Relaxed structures: PbCdSSe

Hydrostatic pressure was applied to PbCdSSe. The atoms and the lattice relaxed at each pressure.

PbCdSSe (P-6m2), unstable to distortion according to a learned potential, relaxed in PBE+D3(BJ) (ABINIT):
{"group": "P-6m2", "cell": {"a": 4.759, "c": 13.196}, "sites": [["Cd", "2g", 0, 0, 0.3391], ["Pb", "2i", "2/3", "1/3", 0.138], ["S", "2g", 0, 0, 0.1432], ["Se", "2i", "2/3", "1/3", 0.3615]]}

PbCdSSe (P-6m2), unstable to distortion according to a learned potential, relaxed in LDA (VASP):
{"group": "P-6m2", "cell": {"a": 4.699, "c": 12.907}, "sites": [["Cd", "2g", 0, 0, 0.3383], ["Pb", "2i", "2/3", "1/3", 0.1369], ["S", "2g", 0, 0, 0.1411], ["Se", "2i", "2/3", "1/3", 0.3622]]}

PbCdSSe (P-6m2), unstable to distortion according to a learned potential, relaxed in PBEsol+D3(BJ) (SIESTA):
{"group": "P-6m2", "cell": {"a": 4.709, "c": 12.7}, "sites": [["Cd", "2g", 0, 0, 0.3427], ["Pb", "2i", "2/3", "1/3", 0.1363], ["S", "2g", 0, 0, 0.1412], ["Se", "2i", "2/3", "1/3", 0.3664]]}

PbCdSSe (P-6m2), at 1.5 GPa, relaxed in PBE+D3(BJ) (ABINIT):
{"group": "P-6m2", "cell": {"a": 4.703, "c": 12.73}, "sites": [["Cd", "2g", 0, 0, 0.3458], ["Pb", "2i", "2/3", "1/3", 0.1358], ["S", "2g", 0, 0, 0.1428], ["Se", "2i", "2/3", "1/3", 0.3661]]}

PbCdSSe (P-6m2), at 1.5 GPa, relaxed in LDA (VASP):
{"group": "P-6m2", "cell": {"a": 4.655, "c": 12.52}, "sites": [["Cd", "2g", 0, 0, 0.3449], ["Pb", "2i", "2/3", "1/3", 0.1351], ["S", "2g", 0, 0, 0.1419], ["Se", "2i", "2/3", "1/3", 0.3662]]}

PbCdSSe (P-6m2), at 1.5 GPa, relaxed in PBEsol+D3(BJ) (SIESTA):
{"group": "P-6m2", "cell": {"a": 4.665, "c": 12.416}, "sites": [["Cd", "2g", 0, 0, 0.3473], ["Pb", "2i", "2/3", "1/3", 0.1345], ["S", "2g", 0, 0, 0.1417], ["Se", "2i", "2/3", "1/3", 0.3684]]}

PbCdSSe (P-6m2), at 3 GPa, relaxed in PBE+D3(BJ) (ABINIT):
{"group": "P-6m2", "cell": {"a": 4.658, "c": 12.47}, "sites": [["Cd", "2g", 0, 0, 0.3503], ["Pb", "2i", "2/3", "1/3", 0.1341], ["S", "2g", 0, 0, 0.1434], ["Se", "2i", "2/3", "1/3", 0.3678]]}

PbCdSSe (P-6m2), at 3 GPa, relaxed in LDA (VASP):
{"group": "P-6m2", "cell": {"a": 4.616, "c": 12.272}, "sites": [["Cd", "2g", 0, 0, 0.3499], ["Pb", "2i", "2/3", "1/3", 0.1339], ["S", "2g", 0, 0, 0.1426], ["Se", "2i", "2/3", "1/3", 0.3682]]}

PbCdSSe (P-6m2), at 3 GPa, relaxed in PBEsol+D3(BJ) (SIESTA):
{"group": "P-6m2", "cell": {"a": 4.626, "c": 12.201}, "sites": [["Cd", "2g", 0, 0, 0.3517], ["Pb", "2i", "2/3", "1/3", 0.1334], ["S", "2g", 0, 0, 0.1423], ["Se", "2i", "2/3", "1/3", 0.3696]]}

PbCdSSe (P-6m2), at 6 GPa, relaxed in PBE+D3(BJ) (ABINIT):
{"group": "P-6m2", "cell": {"a": 4.584, "c": 12.094}, "sites": [["Cd", "2g", 0, 0, 0.3583], ["Pb", "2i", "2/3", "1/3", 0.1325], ["S", "2g", 0, 0, 0.1444], ["Se", "2i", "2/3", "1/3", 0.3698]]}

PbCdSSe (P-6m2), at 6 GPa, relaxed in LDA (VASP):
{"group": "P-6m2", "cell": {"a": 4.569, "c": 11.665}, "sites": [["Cd", "2g", 0, 0, 0.3665], ["Pb", "2i", "2/3", "1/3", 0.1343], ["S", "2g", 0, 0, 0.1454], ["Se", "2i", "2/3", "1/3", 0.3737]]}

PbCdSSe (P-6m2), at 6 GPa, relaxed in PBEsol+D3(BJ) (SIESTA):
{"group": "P-6m2", "cell": {"a": 4.563, "c": 11.873}, "sites": [["Cd", "2g", 0, 0, 0.3583], ["Pb", "2i", "2/3", "1/3", 0.1323], ["S", "2g", 0, 0, 0.1425], ["Se", "2i", "2/3", "1/3", 0.3711]]}
